Computed properties of WMnFeGa (P-42m)

WMnFeGa was derived from WMnFeAl (F-43m) by replacing Al by Ga, then rearranging the Ga and W atoms into a pattern of space group P-42m.

VASP relaxed the cell in r2SCAN, with PBE PAW potentials (Mn_pv, Fe, Ga_d, W_sv), a 500 eV cutoff, Gaussian smearing of 0.1 eV. A copy was also relaxed with PBEsol (Quantum ESPRESSO), the machine-learned potential MACE-MPA-0 and N12 (VASP).

Computing times, on virtual CPUs of a shared Intel Xeon server
Method | k-points | One run
r2SCAN (VASP) | 6×6×6 | not given
r2SCAN (GPAW) | 6×6×6 | 3.7 min on 8 CPUs
PBEsol (Quantum ESPRESSO) | 6×6×6 | not given
N12 (VASP) | 6×6×6 | not given
MACE-MPA-0 | n/a | under 1 s on 1 CPU
One run is the wall time to compute the 16-atom cell from scratch, at fixed geometry with those k-points, plus any analysis of its bands, orbitals and charges, which differs between methods.

The properties listed below are for a state with no moment on Fe or Mn. The formation energy's elemental references include antiferromagnetic fcc Mn. N12 is a nonseparable gradient functional of the Minnesota family, fitted to molecules and solids. The density of states is a broadened average over interpolated bands, and can be 20% or more from the value at the Fermi level itself.

Tetragonal, P-42m (No. 111), with a = 5.871 Å, c = 5.778 Å
Ga 1b (1/2, 1/2, 1/2), 2e (0, 1/2, 0), 1a (0, 0, 0)
W 1c (0, 0, 1/2), 2f (0, 1/2, 1/2), 1d (1/2, 1/2, 0)
Mn 4n (0.247, 0.247, 0.255)
Fe 4n (0.252, 0.748, 0.249)

Method | Formation energy (eV/atom) | Volume per atom (Å³) | Bulk modulus (GPa) | Density of states within 0.4 eV of E_F (states/eV per atom)
r2SCAN | 0.126 | 12.45 | n/a | 0.36
PBEsol | −0.109 | 12.27 | n/a | 0.55
MACE-MPA-0 | −0.051 | 13.08 | 186 | n/a
N12 | −0.220 | 12.32 | n/a | 0.51

It has no band gap in r2SCAN, and the states at the Fermi level are mainly Mn d and Fe d.

At 0 K, MACE-MPA-0 finds no imaginary vibration at the zone centre. In r2SCAN another ordering, of space group F-43m, lies 54 meV/atom lower.